Relaxed structures: Bi2S3O12

In Bi2S3O12, one Bi atom in 4 was replaced by Zn or Ag. All runs used one cell of 34 atoms, in which the atoms and the lattice relaxed.

Zn substituting for Bi in Bi2S3O12 (C2/c), 1 in 4, spin-polarized, relaxed in HSE06:
34
Lattice="0.0127 6.8242 0.0482 -2.053 0.0559 8.6392 8.8322 3.4251 -0.3719" pbc="T T T"
O 2.337 5.319 0.618
O 8.172 9.257 0.789
Zn 1.83 1.111 0.85
O 5.551 7.914 0.961
O 1.955 3.137 1.059
O 4.254 3.969 1.264
S 2.842 4.198 1.518
O 3.409 7.318 1.896
S 8.226 10.044 2.02
O 6.978 4.036 2.078
S 4.85 7.586 2.192
O 0.56 0.691 2.303
O 5.427 6.335 2.741
O 2.662 4.538 2.92
O 4.947 8.645 3.189
Bi 5.29 4.275 3.589
O -0.483 5.759 3.574
Bi 1.448 6.075 4.949
O 1.516 1.607 4.996
O 7.096 4.514 5.09
O 4.169 5.783 5.247
O 1.176 3.896 5.513
O 3.437 2.979 5.554
S 1.995 2.712 5.825
O -0.2 6.24 6.392
S -1.414 0.238 6.625
O 6.313 9.578 6.554
S 4.047 6.057 6.703
O 2.589 6.216 6.952
O 4.754 7.317 7.008
O 1.919 2.393 7.262
O 4.601 4.989 7.514
O -1.119 1.098 7.779
Bi 4.315 2.539 7.791

Zn substituting for Bi in Bi2S3O12 (C2/c), 1 in 4, spin-polarized, relaxed in PBEsol:
34
Lattice="0.0354 6.7706 -0.0052 -1.941 -0.0151 8.2479 8.7524 3.4294 -0.2897" pbc="T T T"
O 8.259 8.992 0.54
O 2.434 5.273 0.604
Zn 1.935 0.962 0.831
O 5.486 7.876 0.923
O 2.031 2.974 1.091
O 4.335 3.825 1.218
S 2.882 4.137 1.419
S 8.232 9.706 1.84
O 6.92 3.712 1.886
O 3.419 7.288 2.07
O 0.661 7.202 2.239
S 4.909 7.466 2.209
O 5.507 6.16 2.576
O 2.793 4.445 2.897
O -0.422 5.352 3.284
O 5.141 8.445 3.289
Bi 5.202 4.11 3.602
O 1.645 1.619 4.63
Bi 1.501 5.986 4.551
O 7.244 4.717 4.795
O 4.157 5.783 5.001
O 1.13 3.865 5.287
O 3.466 3.094 5.351
S 2.017 2.703 5.554
O 6.095 3.028 6.019
O -0.211 6.167 6.01
S -1.365 0.354 6.236
S 4.01 6.151 6.461
O 2.537 6.252 6.68
O 4.701 7.449 6.652
O 1.924 2.306 6.981
O 4.611 5.147 7.35
O -1.1 1.101 7.492
Bi 4.275 2.725 7.639

Zn substituting for Bi in Bi2S3O12 (C2/c), 1 in 4, spin-polarized, relaxed in r2SCAN:
34
Lattice="0.0109 6.7586 0.0206 -1.9086 0.0232 8.2885 8.7426 3.3906 -0.2432" pbc="T T T"
O 8.22 8.988 0.648
O 2.423 5.277 0.68
Zn 1.894 1.023 0.826
O 5.487 7.821 0.983
O 1.984 3.024 1.105
O 4.308 3.801 1.214
S 2.898 4.114 1.478
S 8.198 9.708 1.937
O 6.907 3.702 1.977
O 3.384 7.188 2.009
O 0.605 0.496 2.24
S 4.866 7.394 2.227
O 5.456 6.098 2.604
O 2.807 4.406 2.934
O -0.429 5.404 3.333
O 4.987 8.37 3.31
Bi 5.246 4.121 3.727
O 1.703 1.606 4.713
Bi 1.491 5.962 4.663
O 7.293 4.686 4.858
O 4.263 5.796 5.07
O 1.108 3.836 5.362
O 3.445 3.141 5.451
S 2.016 2.699 5.634
O 6.137 3.027 6.091
O -0.192 6.195 6.106
S -1.324 0.389 6.271
S 4.069 6.147 6.521
O 2.592 6.177 6.717
O 4.674 7.476 6.719
O 1.922 2.292 7.051
O 4.688 5.17 7.408
O -1.076 1.153 7.505
Bi 4.291 2.725 7.707

Ag substituting for Bi in Bi2S3O12 (C2/c), 1 in 4, relaxed in HSE06:
34
Lattice="0.0282 6.7224 0.0767 -2.1328 0.088 8.7131 8.8891 3.3937 -0.4389" pbc="T T T"
O 2.276 5.358 0.549
Ag 2.296 7.481 0.777
O 2.126 3.036 0.899
O 5.166 7.947 0.921
O 8.001 9.005 0.933
O 4.263 4.14 1.309
S 2.783 4.24 1.418
O 6.992 4.054 2.134
S 8.18 9.838 2.123
S 4.915 7.592 2.299
O 0.512 0.48 2.429
O 3.413 7.296 2.399
O 5.634 6.379 2.688
O 2.499 4.491 2.836
O 5.196 8.644 3.258
Bi 5.211 4.287 3.459
O -0.671 5.605 3.78
O 1.564 1.579 4.93
Bi 1.386 5.976 4.853
O 6.996 4.46 5.215
O 4.137 5.86 5.162
O 3.429 3.018 5.51
O 1.123 3.831 5.496
S 1.997 2.684 5.778
O -0.172 6.217 6.491
S 4.016 6.019 6.63
S -1.435 0.211 6.742
O 6.455 9.371 6.781
O 2.569 6.075 6.919
O 4.689 7.27 7.035
O 1.943 2.34 7.21
O 4.657 4.929 7.362
Bi 4.3 2.597 7.757
O -1.111 1.16 7.883

Ag substituting for Bi in Bi2S3O12 (C2/c), 1 in 4, relaxed in PBEsol:
34
Lattice="0.0585 6.7329 0.0106 -2.0148 -0.0029 8.4038 8.8377 3.4419 -0.3521" pbc="T T T"
O 2.369 5.335 0.481
Ag 2.289 7.542 0.717
O 8.188 8.849 0.784
O 2.053 3.029 0.874
O 5.249 7.905 0.884
O 4.325 3.959 1.162
S 2.858 4.199 1.317
O 6.92 3.813 1.958
S 8.214 9.693 2.003
S 4.961 7.507 2.264
O 0.598 7.11 2.389
O 3.437 7.309 2.351
O 5.63 6.226 2.571
O 2.683 4.477 2.787
O 5.311 8.506 3.281
Bi 5.142 4.183 3.483
O -0.579 5.422 3.59
Bi 1.518 6.015 4.602
O 1.725 1.625 4.673
O 7.026 4.579 4.988
O 4.138 5.865 4.973
O 1.211 3.869 5.313
O 3.558 3.097 5.366
S 2.104 2.721 5.58
O -0.096 6.272 6.218
O 6.401 9.461 6.413
S -1.422 0.254 6.468
S 4.04 6.097 6.467
O 2.579 6.157 6.747
O 4.728 7.377 6.77
O 2.019 2.327 7.013
O 4.702 5.031 7.234
O -1.159 1.171 7.652
Bi 4.322 2.673 7.691

Ag substituting for Bi in Bi2S3O12 (C2/c), 1 in 4, relaxed in r2SCAN:
34
Lattice="0.0406 6.718 0.0247 -1.9898 0.0199 8.3633 8.8152 3.4103 -0.3202" pbc="T T T"
O 2.377 5.289 0.488
Ag 2.315 7.499 0.699
O 8.175 8.869 0.768
O 2.063 2.995 0.898
O 5.271 7.876 0.937
O 4.311 3.934 1.207
S 2.849 4.167 1.343
O 6.919 3.783 1.982
S 8.204 9.667 2.009
S 4.964 7.464 2.299
O 0.59 7.117 2.383
O 3.449 7.244 2.351
O 5.64 6.191 2.593
O 2.643 4.452 2.79
O 5.277 8.451 3.323
Bi 5.201 4.169 3.517
O -0.571 5.394 3.531
Bi 1.493 5.959 4.615
O 1.692 1.606 4.706
O 7.123 4.614 4.94
O 4.183 5.869 4.99
O 3.464 3.127 5.404
O 1.122 3.832 5.353
S 2.033 2.701 5.613
O -0.126 6.246 6.198
O 6.316 9.534 6.31
S -1.399 0.302 6.394
S 4.054 6.11 6.466
O 2.596 6.117 6.738
O 4.681 7.413 6.764
O 1.958 2.296 7.035
O 4.737 5.078 7.246
O -1.14 1.163 7.606
Bi 4.301 2.71 7.678
